Relaxed structures: NaNCO

In NaNCO, every Na atom was replaced by Li or Au. Each began in the structure of NaNCO, and the atoms and the lattice relaxed within its symmetry.

NaNCO (Cmcm), relaxed in r2SCAN (our DFT code):
{"group": "Cmcm", "cell": {"a": 3.434, "b": 10.67, "c": 6.183}, "sites": [["C", "4c", 0, 0.1892, 0.75], ["N", "4c", 0, 0.2987, 0.75], ["Na", "4a", 0, 0, 0], ["O", "4c", 0, 0.418, 0.75]]}

NaNCO (Cmcm), relaxed in PBEsol (our DFT code):
{"group": "Cmcm", "cell": {"a": 3.469, "b": 10.656, "c": 6.233}, "sites": [["C", "4c", 0, 0.1863, 0.75], ["N", "4c", 0, 0.2967, 0.75], ["Na", "4a", 0, 0, 0], ["O", "4c", 0, 0.4156, 0.75]]}

NaNCO (Cmcm), relaxed in vdW-DF3-opt2 (Quantum ESPRESSO):
{"group": "Cmcm", "cell": {"a": 3.412, "b": 10.732, "c": 6.146}, "sites": [["C", "4c", 0, 0.1879, 0.75], ["N", "4c", 0, 0.2979, 0.75], ["Na", "4a", 0, 0, 0], ["O", "4c", 0, 0.4174, 0.75]]}

NaNCO (Cmcm), relaxed in r2SCAN+D3(BJ) (VASP):
{"group": "Cmcm", "cell": {"a": 3.367, "b": 10.664, "c": 6.088}, "sites": [["C", "4c", 0, 0.1887, 0.75], ["N", "4c", 0, 0.2986, 0.75], ["Na", "4a", 0, 0, 0], ["O", "4c", 0, 0.4186, 0.75]]}

NaNCO (Cmcm), relaxed in LDA (SIESTA):
{"group": "Cmcm", "cell": {"a": 3.298, "b": 10.581, "c": 6.012}, "sites": [["C", "4c", 0, 0.1852, 0.75], ["N", "4c", 0, 0.2986, 0.75], ["Na", "4a", 0, 0, 0], ["O", "4c", 0, 0.42, 0.75]]}

LiNCO (Cmcm), unstable to distortion according to a learned potential, relaxed in r2SCAN (our DFT code):
{"group": "Cmcm", "cell": {"a": 3.157, "b": 10.11, "c": 5.412}, "sites": [["C", "4c", 0, 0.1762, 0.75], ["Li", "4a", 0, 0, 0], ["N", "4c", 0, 0.2914, 0.75], ["O", "4c", 0, 0.4172, 0.75]]}

LiNCO (Cmcm), unstable to distortion according to a learned potential, relaxed in PBEsol (our DFT code):
{"group": "Cmcm", "cell": {"a": 3.156, "b": 10.088, "c": 5.388}, "sites": [["C", "4c", 0, 0.1741, 0.75], ["Li", "4a", 0, 0, 0], ["N", "4c", 0, 0.2904, 0.75], ["O", "4c", 0, 0.4159, 0.75]]}

AuNCO (Cmcm), relaxed in r2SCAN (our DFT code) (doubtful: two programs disagree under PBEsol):
{"group": "Cmcm", "cell": {"a": 3.32, "b": 13.856, "c": 5.61}, "sites": [["Au", "4a", 0, 0, 0], ["C", "4c", 0, 0.1082, 0.25], ["N", "4c", 0, 0.1939, 0.25], ["O", "4c", 0, 0.28, 0.25]]}

AuNCO (Cmcm), relaxed in PBEsol (our DFT code) (doubtful: two programs disagree under PBEsol):
{"group": "Cmcm", "cell": {"a": 3.302, "b": 14.516, "c": 5.552}, "sites": [["Au", "4a", 0, 0, 0], ["C", "4c", 0, 0.1029, 0.25], ["N", "4c", 0, 0.1854, 0.25], ["O", "4c", 0, 0.2674, 0.25]]}

AuNCO (Cmcm), relaxed in vdW-DF3-opt2 (Quantum ESPRESSO):
{"group": "Cmcm", "cell": {"a": 3.236, "b": 13.719, "c": 5.607}, "sites": [["Au", "4a", 0, 0, 0], ["C", "4c", 0, 0.1096, 0.25], ["N", "4c", 0, 0.197, 0.25], ["O", "4c", 0, 0.2849, 0.25]]}

AuNCO (Cmcm), relaxed in LDA (SIESTA) (doubtful: it relaxed to a cell whose proportions differ from the given one's by over 8%):
{"group": "Cmcm", "cell": {"a": 3.082, "b": 12.826, "c": 5.635}, "sites": [["Au", "4a", 0, 0, 0], ["C", "4c", 0, 0.1146, 0.25], ["N", "4c", 0, 0.2095, 0.25], ["O", "4c", 0, 0.3045, 0.25]]}
